Crystal record: Pd7Ni6Hg6Al7 (R-3)

The starting structure is that of PdAl (R-3), with the Pd on one of its sites replaced by Ni, and the Al on one of its sites replaced by Hg.

VASP relaxed the atoms and the lattice in PBE, with PBE PAW potentials (Al, Ni_pv, Pd, Hg), a 520 eV cutoff, Gaussian smearing of 0.1 eV and 5×5×5 k-points along the computed cell's own vectors. The spins are collinear and spin–orbit coupling is left out, so no moment has an orbital part. An atom's moment is the part within a sphere round it, so the atoms' moments needn't add up to the cell's.

Computing times, on virtual CPUs of a shared Intel Xeon server
Method | k-points | Work | Runs | Total CPU time
PBE (VASP) | 5×5×5 | 1 cell of 26 atoms, relaxed | 4 | 12 h
A total includes any relaxation, mostly from another method's geometry, and further runs for band edges, spin states, other properties or references, whose cells and meshes can differ.

The PBE formation energy is against the pure elements, each relaxed by the same method, and has no fitted corrections. In a test on known compounds, such values lay typically 0.05 eV per atom from measured enthalpies, and over 0.18 in one case of ten. It doesn't show whether the crystal is stable against other compounds.

Property | Method and value
Net spin moment of the 26-atom cell | PBE gives 0.00 μB
Formation energy | PBE gives −0.328 eV/atom
Volume | PBE gives 15.40 Å³ per atom

In PBE the state given has no atom with a moment of 0.1 μB or more, and no gap or one of under 0.1 eV. Its spins started with sizes of 1.5 μB on Ni. The crystal was first relaxed from a start with parallel spins, and two other patterns of signs were then tried at that geometry. Both ended with much the same moments as the first. An order that wasn't tried may lie lower. The relaxation kept the symmetry of the atoms and their starting spins. Any distortions of under 0.02 Å were then averaged out.

The crystal is trigonal (R-3). Its 26-atom cell in extended XYZ format, in Å:
26
Lattice="0 0 5.3521 0 -9.2958 1.784 8.0504 4.6479 1.784" pbc="T T T"
Al 2.045 -7.719 2.655
Al 5.663 -3.665 4.439
Al 7.707 -2.089 8.049
Al 2.388 -0.982 4.481
Al 0.343 -2.559 0.871
Al 0 0 2.676
Al 6.006 3.071 6.265
Ni 4.342 1.322 1.733
Ni 1.026 -4.875 5.403
Ni 7.025 0.227 3.517
Ni 3.709 -5.97 7.187
Ni 4.735 -1.549 5.301
Ni 3.316 -3.099 3.619
Pd 0.373 -2.327 3.59
Pd 7.677 -2.321 5.33
Pd 6.222 3.161 3.546
Pd 2.202 -0.84 1.762
Pd 5.848 -3.808 7.158
Pd 0 0 0
Pd 1.829 -7.809 5.374
Hg 4.889 -1.247 2.615
Hg 4.526 1.038 4.399
Hg 3.162 -3.401 6.305
Hg 3.524 -5.686 4.521
Hg 1.364 -4.857 2.737
Hg 6.686 0.209 6.183

Spin moments in μB, in the same order of atoms:
PBE: 0.00 0.00 0.00 0.00 0.00 0.00 0.00 0.00 0.00 0.00 0.00 0.00 0.00 0.00 0.00 0.00 0.00 0.00 0.00 0.00 0.00 0.00 0.00 0.00 0.00 0.00